Trigonal Sc2AlGaSb4 from first principles

Sc2AlGaSb4 was modelled from InAlN2 (P3m1; itself made from InN by substitution) by replacing In by Sc, then making a 3 + 3 superlattice of Al and Ga (0001) planes, then replacing N by Sb.

How was it computed?
The geometry is from PBEsol (VASP, 520 eV cutoff) under symmetry constraints. Values from the machine-learned potential MACE-MPA-0 follow a separate relaxation.

Computing times, on virtual CPUs of a shared server
Method | k-points | One run
PBEsol (VASP) | 5×5×1 | 6.5 min on 4 CPUs
MACE-MPA-0 | n/a | under 1 s on 1 CPU
One run is the wall time to compute the 24-atom cell from scratch, at fixed geometry with those k-points, plus any analysis of its bands, orbitals and charges, which differs between methods.

Where are the atoms?
The crystal is trigonal (P3m1). Its primitive cell in POSCAR format:
Sc2AlGaSb4
1.0
3.8299 2.2112 0
-3.8299 2.2112 0
0 0 45.4053
Sb Ga Al Sc
12 3 3 6
Direct
0 0 0.1482
0 0 0.3149
0 0 0.4815
0 0 0.6481
0 0 0.8148
0 0 0.9815
0.6667 0.3333 0.0598
0.6667 0.3333 0.2263
0.6667 0.3333 0.3929
0.6667 0.3333 0.5596
0.6667 0.3333 0.7265
0.6667 0.3333 0.8932
0.6667 0.3333 0.1676
0.6667 0.3333 0.3343
0.6667 0.3333 0.5009
0.6667 0.3333 0.6675
0.6667 0.3333 0.8343
0.6667 0.3333 0.0009
0 0 0.0846
0 0 0.2512
0 0 0.4178
0 0 0.5845
0 0 0.7513
0 0 0.918

Sc has 4 Sb at 2.79 to 2.89 Å; Al has 4 Sb at 2.67 to 2.70 Å; Ga has 4 Sb at 2.66 to 2.70 Å.

What does the calculation predict?
Method | Band gap (eV) | Formation energy (eV/atom) | Volume per atom (Å³) | Harmonic-mean hole mass (m_e)
PBEsol | 0.54 | −0.180 | 32.04 | 0.20
MACE-MPA-0 | n/a | −0.248 | 32.93 | n/a

What is known of its stability?
At 0 K, MACE-MPA-0 finds a vibration that is very soft or unstable.